Relaxed structures: TaFe4Au

One point defect at a time was put into TaFe4Au: Ta vacancy; Au vacancy. The perfect cell has 24 atoms. Its lattice was held, and the atoms relaxed.

A neutral Ta vacancy in TaFe4Au (F-43m), 24-atom cell, spin-polarized, relaxed in r2SCAN (VASP):
{"group": "P-43m", "cell": {"a": 6.857}, "sites": [["Au", "4e", 0.2447, 0.2447, 0.2447], ["Fe", "4e", 0.3726, 0.3726, 0.6274], ["Fe", "12i", 0.1252, 0.1252, 0.6249], ["Ta", "3c", 0, 0.5, 0.5]]}

A neutral Ta vacancy in TaFe4Au (F-43m), 24-atom cell, spin-polarized, relaxed in PBEsol (VASP):
{"group": "P-43m", "cell": {"a": 6.693}, "sites": [["Au", "4e", 0.2441, 0.2441, 0.2441], ["Fe", "4e", 0.3759, 0.3759, 0.6241], ["Fe", "12i", 0.126, 0.126, 0.624], ["Ta", "3c", 0, 0.5, 0.5]]}

A neutral Au vacancy in TaFe4Au (F-43m), 24-atom cell, spin-polarized, relaxed in r2SCAN (VASP):
{"group": "P-43m", "cell": {"a": 6.857}, "sites": [["Au", "3c", 0, 0.5, 0.5], ["Fe", "4e", 0.3766, 0.3766, 0.3766], ["Fe", "12i", 0.1221, 0.1221, 0.3725], ["Ta", "4e", 0.2458, 0.2458, 0.7542]]}

A neutral Au vacancy in TaFe4Au (F-43m), 24-atom cell, spin-polarized, relaxed in PBEsol (VASP):
{"group": "P-43m", "cell": {"a": 6.693}, "sites": [["Au", "3c", 0, 0.5, 0.5], ["Fe", "4e", 0.3741, 0.3741, 0.3741], ["Fe", "12i", 0.1241, 0.1241, 0.371], ["Ta", "4e", 0.2448, 0.2448, 0.7552]]}
